Computed properties of WMn2Pt (P4/mmm)

This crystal was modelled from CrMn2Pt (P4/mmm) by replacing Cr by W.

The geometry is from PBEsol (our DFT code, 420 eV cutoff) under symmetry constraints. Single-point runs followed with the hybrid HSE06 (VASP). Values from the machine-learned potential PET-OMat-S follow a separate relaxation.

Computing times, on virtual CPUs of a shared AMD EPYC server
Method | k-points | One run
PBEsol (our DFT code) | 9×9×10 | 32 s on 1 CPU
TM (VASP) | 9×9×10 | not given
HSE06 (VASP) | 8×8×8 | not given
PET-OMat-S | n/a | under 1 s on 1 CPU
PBEsol+DMFT (w2dynamics) | 16×16×16 | not given
One run is the wall time to compute the 4-atom cell from scratch, at fixed geometry with those k-points, plus any analysis of its bands, orbitals and charges, which differs between methods. HSE06 (VASP) takes its exact exchange from every second k-point along each axis. DMFT's k-points and times are for primitive cells, which can have fewer atoms, and one run covers its bands and all the iterations of its loop.

The formation energy's elemental references include antiferromagnetic fcc Mn. HSE06 tends to make a metal's bands too wide and its moments too large, so a GGA is often nearer to measurement. The density of states is a broadened average over interpolated bands, and can be 20% or more from the value at the Fermi level itself. The spins were started parallel, and another order may lie lower.

data_WMn2Pt
_symmetry_space_group_name_H-M 'P4/mmm'
_symmetry_Int_Tables_number 123
_cell_length_a 3.798
_cell_length_b 3.798
_cell_length_c 3.584
_cell_angle_alpha 90
_cell_angle_beta 90
_cell_angle_gamma 90
loop_
_atom_site_label
_atom_site_fract_x
_atom_site_fract_y
_atom_site_fract_z
W1 0 0 0
Mn1 0 0.5 0.5
Pt1 0.5 0.5 0

Formation energy (eV/atom): PBEsol gives −0.136, PET-OMat-S gives −0.148
Spin moment per atom (μB): PBEsol gives 0.47, HSE06 gives 1.12
Volume per atom (Å³): PBEsol gives 12.93, PET-OMat-S gives 13.68
Bulk modulus (GPa): PBEsol gives 287, PET-OMat-S gives 92
Density of states at E_F (states/eV per atom): PBEsol gives 0.78, HSE06 gives 0.38
Shear modulus (GPa): PBEsol gives 156, PET-OMat-S gives 95

It has no band gap in PBEsol, and the states at the Fermi level are mainly Mn d. It has none in HSE06 either. r2SCAN in the program VASP has no result, as it relaxes the crystal to another structure. The hybrid HSE06 in our DFT code has no result, as its electronic state failed the program's own checks. Dynamical mean-field theory (PBEsol+DMFT in w2dynamics; U = 6 eV and J = 0.76 eV on Mn d) describes the paramagnet at 600 K. Such results depend on U and J. The paramagnet is a metal whose quasiparticles are damped, so its mass enhancement is rough. It has a mass enhancement of 2.3 and unscreened d moments of up to 1.0 μB.

At 0 K, PBEsol finds no imaginary vibration at the zone centre.